Relaxed structures: CaBi2O6

In CaBi2O6, a fraction x of the Bi atoms was replaced by Sb. Every composition used one cell of 9 atoms with 2 of these sites, and the atoms and the lattice relaxed.

CaBi2O6 (P-31m), relaxed in AM05 (VASP):
{"group": "P-31m", "cell": {"a": 5.556, "c": 5.05}, "sites": [["Bi", "2d", "1/3", "2/3", 0.5], ["Ca", "1a", 0, 0, 0], ["O", "6k", 0, 0.3589, 0.2698]]}

CaBi2O6 (P-31m), relaxed in SCAN (VASP):
{"group": "P-31m", "cell": {"a": 5.556, "c": 4.984}, "sites": [["Bi", "2d", "1/3", "2/3", 0.5], ["Ca", "1a", 0, 0, 0], ["O", "6k", 0, 0.3587, 0.2685]]}

CaBi2O6 (P-31m), relaxed in LDA (SIESTA):
{"group": "P-31m", "cell": {"a": 5.594, "c": 4.803}, "sites": [["Bi", "2d", "1/3", "2/3", 0.5], ["Ca", "1a", 0, 0, 0], ["O", "6k", 0, 0.3586, 0.2578]]}

CaBiSbO6 (P312), relaxed in PBEsol (GPAW):
{"group": "P312", "cell": {"a": 5.394, "c": 5.005}, "sites": [["Bi", "1f", "2/3", "1/3", 0.5], ["Ca", "1a", 0, 0, 0], ["O", "6l", 0.0153, 0.3716, 0.2756], ["Sb", "1d", "1/3", "2/3", 0.5]]}

CaBiSbO6 (P312), relaxed in r2SCAN (VASP):
{"group": "P312", "cell": {"a": 5.406, "c": 5.019}, "sites": [["Bi", "1f", "2/3", "1/3", 0.5], ["Ca", "1a", 0, 0, 0], ["O", "6l", 0.0156, 0.3721, 0.2773], ["Sb", "1d", "1/3", "2/3", 0.5]]}

CaBiSbO6 (P312), relaxed in AM05 (VASP):
{"group": "P312", "cell": {"a": 5.415, "c": 5.054}, "sites": [["Bi", "1f", "2/3", "1/3", 0.5], ["Ca", "1a", 0, 0, 0], ["O", "6l", 0.0162, 0.3713, 0.2763], ["Sb", "1d", "1/3", "2/3", 0.5]]}

CaBiSbO6 (P312), relaxed in SCAN (VASP):
{"group": "P312", "cell": {"a": 5.406, "c": 4.991}, "sites": [["Bi", "1f", "2/3", "1/3", 0.5], ["Ca", "1a", 0, 0, 0], ["O", "6l", 0.0171, 0.3719, 0.2757], ["Sb", "1d", "1/3", "2/3", 0.5]]}

CaBiSbO6 (P312), relaxed in LDA (SIESTA):
{"group": "P312", "cell": {"a": 5.448, "c": 4.848}, "sites": [["Bi", "1f", "2/3", "1/3", 0.5], ["Ca", "1a", 0, 0, 0], ["O", "6l", 0.0157, 0.371, 0.2651], ["Sb", "1d", "1/3", "2/3", 0.5]]}

CaSb2O6 (P-31m), relaxed in HSE06 (VASP):
{"group": "P-31m", "cell": {"a": 5.253, "c": 5.072}, "sites": [["Ca", "1a", 0, 0, 0], ["O", "6k", 0, 0.3687, 0.2857], ["Sb", "2d", "1/3", "2/3", 0.5]]}

CaSb2O6 (P-31m), relaxed in PBEsol (GPAW):
{"group": "P-31m", "cell": {"a": 5.252, "c": 5.024}, "sites": [["Ca", "1a", 0, 0, 0], ["O", "6k", 0, 0.3681, 0.2814], ["Sb", "2d", "1/3", "2/3", 0.5]]}

CaSb2O6 (P-31m), relaxed in AM05 (VASP):
{"group": "P-31m", "cell": {"a": 5.269, "c": 5.064}, "sites": [["Ca", "1a", 0, 0, 0], ["O", "6k", 0, 0.3675, 0.2823], ["Sb", "2d", "1/3", "2/3", 0.5]]}

CaSb2O6 (P-31m), relaxed in SCAN (VASP):
{"group": "P-31m", "cell": {"a": 5.25, "c": 5.009}, "sites": [["Ca", "1a", 0, 0, 0], ["O", "6k", 0, 0.3681, 0.2823], ["Sb", "2d", "1/3", "2/3", 0.5]]}

CaSb2O6 (P-31m), relaxed in LDA (SIESTA):
{"group": "P-31m", "cell": {"a": 5.302, "c": 4.887}, "sites": [["Ca", "1a", 0, 0, 0], ["O", "6k", 0, 0.3676, 0.2718], ["Sb", "2d", "1/3", "2/3", 0.5]]}
